Relaxed structures: Mg3Zn4S2Se5

Shear strain was applied to Mg3Zn4S2Se5 between [1-100] and [0001]. The strain is the decrease of the right angle between them, in hundredths of a radian. Indices refer to the conventional cell of the ordered crystal (R3m). Only the atoms relaxed in the strained cells.

Mg3Zn4S2Se5 (R3m), +1.12% shear strain between [1-100] and [0001], relaxed in PBE (VASP):
{"group": "Cm", "cell": {"a": 7.045, "b": 4.067, "c": 23.454, "beta": 95.1}, "sites": [["Mg", "2a", 0.0679, 0.5, 0.7075], ["Mg", "2a", 0.2867, 0, 0.86], ["Mg", "2a", 0.3542, 0.5, 0.568], ["S", "2a", 0.3908, 0.5, 0.6734], ["S", "2a", 0.4629, 0, 0.3912], ["Se", "2a", 0.0388, 0, 0.1132], ["Se", "2a", 0.1073, 0.5, 0.8182], ["Se", "2a", 0.1749, 0, 0.5267], ["Se", "2a", 0.252, 0.5, 0.2546], ["Se", "2a", 0.3262, 0, 0.9712], ["Zn", "2a", 0.0038, 0, 0.0071], ["Zn", "2a", 0.1387, 0, 0.4205], ["Zn", "2a", 0.2163, 0.5, 0.1483], ["Zn", "2a", 0.4296, 0, 0.2901]]}

Mg3Zn4S2Se5 (R3m), +2.25% shear strain between [1-100] and [0001], relaxed in PBE (VASP):
{"group": "Cm", "cell": {"a": 7.045, "b": 4.067, "c": 23.429, "beta": 94.46}, "sites": [["Mg", "2a", 0.0664, 0.5, 0.7075], ["Mg", "2a", 0.2866, 0, 0.86], ["Mg", "2a", 0.3523, 0.5, 0.568], ["S", "2a", 0.3903, 0.5, 0.6734], ["S", "2a", 0.4623, 0, 0.3912], ["Se", "2a", 0.04, 0, 0.1132], ["Se", "2a", 0.1085, 0.5, 0.8182], ["Se", "2a", 0.1741, 0, 0.5267], ["Se", "2a", 0.2526, 0.5, 0.2546], ["Se", "2a", 0.3286, 0, 0.9712], ["Zn", "2a", 0.0052, 0, 0.0071], ["Zn", "2a", 0.1374, 0, 0.4205], ["Zn", "2a", 0.2165, 0.5, 0.1483], ["Zn", "2a", 0.4293, 0, 0.2901]]}

Mg3Zn4S2Se5 (R3m), +3.38% shear strain between [1-100] and [0001], relaxed in PBE (VASP):
{"group": "Cm", "cell": {"a": 7.046, "b": 4.067, "c": 23.404, "beta": 93.82}, "sites": [["Mg", "2a", 0.0641, 0.5, 0.7075], ["Mg", "2a", 0.2871, 0, 0.8601], ["Mg", "2a", 0.3488, 0.5, 0.568], ["S", "2a", 0.3889, 0.5, 0.6734], ["S", "2a", 0.4607, 0, 0.3912], ["Se", "2a", 0.0423, 0, 0.1132], ["Se", "2a", 0.1101, 0.5, 0.8182], ["Se", "2a", 0.1718, 0, 0.5267], ["Se", "2a", 0.2531, 0.5, 0.2546], ["Se", "2a", 0.3329, 0, 0.9711], ["Zn", "2a", 0.0087, 0, 0.0071], ["Zn", "2a", 0.135, 0, 0.4205], ["Zn", "2a", 0.2178, 0.5, 0.1483], ["Zn", "2a", 0.4288, 0, 0.2901]]}
